Relaxed structures: GeSi2O6

A uniaxial stress strained GeSi2O6 along [100]. Positive strain is tensile. Indices refer to the conventional cell of the ordered crystal (C222). On the hexagonal axes of the simpler crystal in which Si and Ge aren't told apart, [100] is of the type <11-20>. The atoms and the rest of the lattice relaxed, so that the only stress is the imposed one.

GeSi2O6 (C222), -1% uniaxial strain along [100], relaxed in r2SCAN:
{"group": "C222", "cell": {"a": 5.067, "b": 9.03, "c": 5.68}, "sites": [["Ge", "2b", 0, 0.5, 0], ["O", "4h", 0, 0.2167, 0.5], ["O", "8l", 0.2065, 0.3945, 0.1732], ["Si", "4k", 0.25, 0.25, 0.3351]]}

GeSi2O6 (C222), -0.5% uniaxial strain along [100], relaxed in r2SCAN:
{"group": "C222", "cell": {"a": 5.092, "b": 9.023, "c": 5.665}, "sites": [["Ge", "2b", 0, 0.5, 0], ["O", "4h", 0, 0.2171, 0.5], ["O", "8l", 0.2063, 0.3947, 0.1734], ["Si", "4k", 0.25, 0.25, 0.3356]]}

GeSi2O6 (C222), -0.5% uniaxial strain along [100], relaxed in PBEsol:
{"group": "C222", "cell": {"a": 5.114, "b": 9.05, "c": 5.679}, "sites": [["Ge", "2b", 0, 0.5, 0], ["O", "4h", 0, 0.217, 0.5], ["O", "8l", 0.2085, 0.3953, 0.1733], ["Si", "4k", 0.25, 0.25, 0.3353]]}

GeSi2O6 (C222), +0.5% uniaxial strain along [100], relaxed in r2SCAN:
{"group": "C222", "cell": {"a": 5.144, "b": 9.009, "c": 5.634}, "sites": [["Ge", "2b", 0, 0.5, 0], ["O", "4h", 0, 0.2178, 0.5], ["O", "8l", 0.2058, 0.3949, 0.1738], ["Si", "4k", 0.25, 0.25, 0.3366]]}

GeSi2O6 (C222), +0.5% uniaxial strain along [100], relaxed in PBEsol:
{"group": "C222", "cell": {"a": 5.166, "b": 9.036, "c": 5.648}, "sites": [["Ge", "2b", 0, 0.5, 0], ["O", "4h", 0, 0.2177, 0.5], ["O", "8l", 0.2079, 0.3956, 0.1737], ["Si", "4k", 0.25, 0.25, 0.3364]]}

GeSi2O6 (C222), +1% uniaxial strain along [100], relaxed in r2SCAN:
{"group": "C222", "cell": {"a": 5.169, "b": 9.001, "c": 5.619}, "sites": [["Ge", "2b", 0, 0.5, 0], ["O", "4h", 0, 0.2181, 0.5], ["O", "8l", 0.2055, 0.3951, 0.174], ["Si", "4k", 0.25, 0.25, 0.3371]]}

GeSi2O6 (C222), +1% uniaxial strain along [100], other dimensions held, relaxed in r2SCAN:
{"group": "C222", "cell": {"a": 5.169, "b": 9.016, "c": 5.65}, "sites": [["Ge", "2b", 0, 0.5, 0], ["O", "4h", 0, 0.2181, 0.5], ["O", "8l", 0.2043, 0.3947, 0.1742], ["Si", "4k", 0.25, 0.25, 0.3372]]}

GeSi2O6 (C222), +1% uniaxial strain along [100], other dimensions held, relaxed in PBEsol:
{"group": "C222", "cell": {"a": 5.192, "b": 9.043, "c": 5.664}, "sites": [["Ge", "2b", 0, 0.5, 0], ["O", "4h", 0, 0.2181, 0.5], ["O", "8l", 0.2064, 0.3954, 0.1741], ["Si", "4k", 0.25, 0.25, 0.337]]}
